Pt2AsN3 (P21)

This crystal was derived from PtN2 (Pa-3) by replacing 25% of the N by As in an ordered pattern.

We optimised the atoms and lattice with plane-wave PBEsol in VASP, keeping the symmetry. For comparison we relaxed it with the machine-learned potential PET-OMAD-S.

Computing times, on virtual CPUs of a shared Intel Xeon server
Method | k-points | One run
PBEsol (VASP) | 7×7×7 | not given
r2SCAN (GPAW) | 7×7×7 | 11 min on 8 CPUs
PET-OMAD-S | n/a | under 1 s on 1 CPU
One run is the wall time to compute the 12-atom cell from scratch, at fixed geometry with those k-points, plus any analysis of its bands, orbitals and charges, which differs between methods.

The density of states is a broadened average over interpolated bands, and can be 20% or more from the value at the Fermi level itself.

The crystal is monoclinic (P21). Its primitive cell in fractional coordinates:
a, b, c = 5.164, 5.357, 5.11 Å; α, β, γ = 91.83°, 90°, 90°
As 0.4073 0.3983 0.4034
As 0.9073 0.1017 0.5966
N 0.6021 0.6176 0.6036
N 0.0753 0.5837 0.9211
N 0.9154 0.4568 0.0738
N 0.1021 0.8824 0.3964
N 0.5753 0.9163 0.0789
N 0.4154 0.0432 0.9262
Pt 0.014 0.981 0.0152
Pt 0.4859 0.9751 0.5022
Pt 0.514 0.519 0.9848
Pt 0.9859 0.5249 0.4978

Property | Method and value
Formation energy (eV/atom) | PBEsol gives 0.337, PET-OMAD-S gives 0.334
Volume per atom (Å³) | PBEsol gives 11.77, PET-OMAD-S gives 11.71
Bulk modulus (GPa) | PET-OMAD-S gives 145
Density of states within 0.4 eV of E_F (states/eV per atom) | PBEsol gives 0.17

It has no band gap in PBEsol, and the states at the Fermi level are mainly Pt d and N p. Local-orbital PBEsol in the program SIESTA disagrees on the formation energy, giving 0.208 eV/atom.

At 0 K, PET-OMAD-S finds no imaginary vibration at the zone centre. In PBEsol it is unstable against its elements.